Relaxed structures: Mg2HfGeO6

Biaxial strain was applied to Mg2HfGeO6 in the (0001) plane. Positive strain is tensile. Indices refer to the conventional cell of the ordered crystal (R3). The atoms and the rest of the lattice relaxed, so that the only stress is the imposed one.

Mg2HfGeO6 (R3), +0.75% biaxial strain in the (0001) plane, relaxed in PBE (GPAW):
{"group": "R3", "cell": {"a": 5.235, "c": 13.936}, "sites": [["Ge", "3a", 0, 0, 0.1502], ["Hf", "3a", 0, 0, 0.8563], ["Mg", "3a", 0, 0, 0.3582], ["Mg", "3a", 0, 0, 0.6426], ["O", "9b", 0.006, 0.3747, 0.419], ["O", "9b", 0.0066, 0.7138, 0.2452]]}

Mg2HfGeO6 (R3), +1.5% biaxial strain in the (0001) plane, relaxed in PBE (GPAW):
{"group": "R3", "cell": {"a": 5.274, "c": 13.871}, "sites": [["Ge", "3a", 0, 0, 0.1501], ["Hf", "3a", 0, 0, 0.8565], ["Mg", "3a", 0, 0, 0.3585], ["Mg", "3a", 0, 0, 0.6417], ["O", "9b", 0.0054, 0.7135, 0.2453], ["O", "9b", 0.006, 0.3754, 0.4191]]}

Mg2HfGeO6 (R3), +2.25% biaxial strain in the (0001) plane, relaxed in PBE (GPAW):
{"group": "R3", "cell": {"a": 5.313, "c": 13.805}, "sites": [["Ge", "3a", 0, 0, 0.1501], ["Hf", "3a", 0, 0, 0.8568], ["Mg", "3a", 0, 0, 0.3589], ["Mg", "3a", 0, 0, 0.6407], ["O", "9b", 0.0042, 0.7132, 0.2453], ["O", "9b", 0.006, 0.3761, 0.4192]]}

Mg2HfGeO6 (R3), +2.25% biaxial strain in the (0001) plane, other dimensions held, relaxed in PBE (GPAW):
{"group": "R3", "cell": {"a": 5.313, "c": 14.005}, "sites": [["Ge", "3a", 0, 0, 0.1505], ["Hf", "3a", 0, 0, 0.8555], ["Mg", "3a", 0, 0, 0.358], ["Mg", "3a", 0, 0, 0.6406], ["O", "9b", 0.0028, 0.7122, 0.2452], ["O", "9b", 0.0056, 0.3755, 0.4199]]}
